Relaxed structures: BeZnS2

A uniaxial stress strained BeZnS2 along [0001]. Positive strain is tensile. The atoms and the rest of the lattice relaxed, so that the only stress is the imposed one.

BeZnS2 (P3m1), relaxed in WC (GPAW):
{"group": "P3m1", "cell": {"a": 3.599, "c": 5.96}, "sites": [["Be", "1a", 0, 0, 0.5005], ["S", "1a", 0, 0, 0.852], ["S", "1c", "2/3", "1/3", 0.3918], ["Zn", "1c", "2/3", "1/3", 0.0057]]}

BeZnS2 (P3m1), +1% uniaxial strain along [0001], relaxed in PBEsol (VASP):
{"group": "P3m1", "cell": {"a": 3.588, "c": 6.018}, "sites": [["Be", "1a", 0, 0, 0.5013], ["S", "1a", 0, 0, 0.8505], ["S", "1c", "2/3", "1/3", 0.3914], ["Zn", "1c", "2/3", "1/3", 0.0068]]}

BeZnS2 (P3m1), +1% uniaxial strain along [0001], relaxed in WC (GPAW):
{"group": "P3m1", "cell": {"a": 3.591, "c": 6.02}, "sites": [["Be", "1a", 0, 0, 0.5013], ["S", "1a", 0, 0, 0.8511], ["S", "1c", "2/3", "1/3", 0.3909], ["Zn", "1c", "2/3", "1/3", 0.0067]]}

BeZnS2 (P3m1), +2% uniaxial strain along [0001], relaxed in PBEsol (VASP):
{"group": "P3m1", "cell": {"a": 3.581, "c": 6.078}, "sites": [["Be", "1a", 0, 0, 0.502], ["S", "1a", 0, 0, 0.8497], ["S", "1c", "2/3", "1/3", 0.3906], ["Zn", "1c", "2/3", "1/3", 0.0076]]}

BeZnS2 (P3m1), +2% uniaxial strain along [0001], relaxed in WC (GPAW):
{"group": "P3m1", "cell": {"a": 3.583, "c": 6.079}, "sites": [["Be", "1a", 0, 0, 0.502], ["S", "1a", 0, 0, 0.8504], ["S", "1c", "2/3", "1/3", 0.3901], ["Zn", "1c", "2/3", "1/3", 0.0075]]}

BeZnS2 (P3m1), +3% uniaxial strain along [0001], relaxed in PBEsol (VASP):
{"group": "P3m1", "cell": {"a": 3.574, "c": 6.137}, "sites": [["Be", "1a", 0, 0, 0.5027], ["S", "1a", 0, 0, 0.8491], ["S", "1c", "2/3", "1/3", 0.3899], ["Zn", "1c", "2/3", "1/3", 0.0084]]}

BeZnS2 (P3m1), +3% uniaxial strain along [0001], relaxed in WC (GPAW):
{"group": "P3m1", "cell": {"a": 3.576, "c": 6.139}, "sites": [["Be", "1a", 0, 0, 0.5026], ["S", "1a", 0, 0, 0.8498], ["S", "1c", "2/3", "1/3", 0.3894], ["Zn", "1c", "2/3", "1/3", 0.0082]]}

BeZnS2 (P3m1), +3% uniaxial strain along [0001], other dimensions held, relaxed in PBEsol (VASP):
{"group": "P3m1", "cell": {"a": 3.596, "c": 6.137}, "sites": [["Be", "1a", 0, 0, 0.5026], ["S", "1a", 0, 0, 0.8499], ["S", "1c", "2/3", "1/3", 0.3902], ["Zn", "1c", "2/3", "1/3", 0.0074]]}

BeZnS2 (P3m1), +3% uniaxial strain along [0001], other dimensions held, relaxed in WC (GPAW):
{"group": "P3m1", "cell": {"a": 3.599, "c": 6.139}, "sites": [["Be", "1a", 0, 0, 0.5025], ["S", "1a", 0, 0, 0.8506], ["S", "1c", "2/3", "1/3", 0.3897], ["Zn", "1c", "2/3", "1/3", 0.0073]]}
